TiMo2ReTe8 (Pmm2)

The starting structure is that of MoTe2 (P6_3/mmc), with 1/4 of the Mo replaced by Ti and 1/4 of the Mo replaced by Re in one ordered arrangement.

Structure relaxed by rev-vdW-DF2 in the program VASP. Also run on that structure: r2SCAN (GPAW).

Computing times, on virtual CPUs of a shared server
Method | k-points | One run
rev-vdW-DF2 (VASP) | 10×3×6 | not given
r2SCAN (GPAW) | 10×3×6 | 5.9 min on 8 CPUs
One run is the wall time to compute the 12-atom cell from scratch, at fixed geometry with those k-points, plus any analysis of its bands, orbitals and charges, which differs between methods.

The density of states is a broadened average over interpolated bands, and can be 20% or more from the value at the Fermi level itself.

Orthorhombic, Pmm2 (No. 25), with a = 3.553 Å, b = 13.871 Å, c = 6.193 Å
Ti 1b (0, 1/2, 0.676)
Mo 1c (1/2, 0, 0.835), 1a (0, 0, 0.334)
Te 2h (1/2, 0.3671, 0.835), 2h (1/2, 0.1302, 0.168), 2g (0, 0.3740, 0.329), 2g (0, 0.1299, 0.667)
Re 1d (1/2, 1/2, 0.158)

Property | Method and value
Formation energy (eV/atom) | rev-vdW-DF2 gives −0.269
Volume per atom (Å³) | rev-vdW-DF2 gives 25.43
Density of states within 0.4 eV of E_F (states/eV per atom) | rev-vdW-DF2 gives 0.30, r2SCAN gives 0.25

It has no band gap in rev-vdW-DF2, and the states at the Fermi level are mainly Ti d, Re d and Te p.